Crystal record: Na2Cr2SnO6 (C2/m)

The starting structure is that of Na2Cu2TeO6 (C2/m), with Cu replaced by Cr, and Te replaced by Sn.

Method
VASP relaxed the atoms and the lattice in PBE+U, with PBE PAW potentials (O, Na_pv, Cr_pv, Sn_d), a 520 eV cutoff, Gaussian smearing of 0.05 eV, U = 3.7 eV on Cr d and 5×5×4 k-points along the computed cell's own vectors. r2SCAN was run once at that geometry, with no U, from the same starting spins. Its potential for Cr has the 3p shell in the core. The spins are collinear and spin–orbit coupling is left out, so no moment has an orbital part. An atom's moment is the part within a sphere round it, so the atoms' moments needn't add up to the cell's. In a test, such moments on V to Ni lay typically 0.2 to 0.4 μB from measured ordered moments. In a test, a search of spin orders like the one below ended with antiparallel spins for three in four known antiferromagnets, and with parallel ones for seven in eight ferromagnets.

Computing times, on virtual CPUs of a shared server
Method | k-points | Work | Runs | Total CPU time
PBE+U (VASP) | 5×5×4 | 1 cell of 11 atoms, relaxed | 5 | 51 min
r2SCAN (VASP) | 5×5×4 | 1 cell of 11 atoms, fixed geometry | 1 | 10 min
A total includes any relaxation, mostly from another method's geometry, and further runs for band edges, spin states, other properties or references, whose cells and meshes can differ.

The PBE+U formation energy is against the pure elements, each relaxed by the same method but with no U on Cr. It includes the fitted corrections of Wang et al. (2021) that the Materials Project uses: −0.687 eV for each O and −1.999 eV for each Cr. In a test on known compounds, such values lay typically 0.05 eV per atom from measured enthalpies, and over 0.18 in one case of ten. It doesn't show whether the crystal is stable against other compounds.

Results
Net spin moment of the 11-atom cell: PBE+U gives 6.00 μB, r2SCAN gives 6.00 μB
Formation energy: PBE+U gives −2.214 eV/atom
Volume: PBE+U gives 12.45 Å³ per atom

In PBE+U the state given has parallel spins, and a gap at the computed k-points. Its spins started with sizes of 4 μB on Cr. The crystal was first relaxed from a start with parallel spins, and two other patterns of signs were then tried at that geometry. The first state is the one given. The nearest other had antiparallel spins that cancel, and lay within 1 meV per atom of Cr of it, above or below. So small a difference leaves the true order open. The relaxation kept the symmetry of the atoms and their starting spins. Any distortions of under 0.02 Å were then averaged out.

Structure
The crystal is monoclinic (C2/m). Its 11-atom cell in fractional coordinates:
a, b, c = 5.337, 5.337, 5.866 Å; α, β, γ = 99.12°, 99.12°, 120.18°
O 0.7315 0.7315 0.6919
O 0.0601 0.4073 0.6908
O 0.2685 0.2685 0.3081
O 0.4073 0.0601 0.6908
O 0.9399 0.5927 0.3092
O 0.5927 0.9399 0.3092
Na 0.8287 0.1713 0
Na 0.1713 0.8287 0
Cr 0.3342 0.6658 0.5
Cr 0.6658 0.3342 0.5
Sn 0 0 0.5

Spin moments in μB, in the same order of atoms:
PBE+U: −0.02 −0.03 −0.02 −0.03 −0.03 −0.03 0.00 0.00 2.98 2.98 0.04
r2SCAN: 0.00 −0.01 0.00 −0.01 −0.01 −0.01 0.00 0.00 2.92 2.92 0.04